Relaxed structures: WIr

Films of WIr with (100) faces were cut to different thicknesses. Each has the bulk's composition, and bare surfaces. The in-plane lattice was held at the bulk's, and all atoms relaxed.

The (100) surface of WIr (Pmma), 13.3 Å film, relaxed in r2SCAN (VASP):
12
Lattice="2.7736 0 0 0 4.8343 0 0 0 24.1011" pbc="T T F"
Ir 1.387 3.261 6.508
W 0 0.805 6.594
W 0 3.99 8.646
Ir 1.387 1.54 8.708
Ir 1.387 3.27 10.91
W 0 0.831 10.984
W 0 4.003 13.117
Ir 1.387 1.564 13.191
Ir 1.387 3.295 15.393
W 0 0.844 15.455
W 0 4.029 17.507
Ir 1.387 1.573 17.593

The (100) surface of WIr (Pmma), 13.3 Å film, relaxed in PBEsol (VASP):
12
Lattice="2.7613 0 0 0 4.8108 0 0 0 24.1011" pbc="T T F"
Ir 1.381 3.259 6.538
W 0 0.815 6.605
Ir 1.381 1.543 8.722
W 0 3.976 8.67
Ir 1.381 3.254 10.919
W 0 0.83 10.978
W 0 3.981 13.123
Ir 1.381 1.557 13.182
W 0 0.835 15.431
Ir 1.381 3.268 15.379
W 0 3.996 17.496
Ir 1.381 1.551 17.563
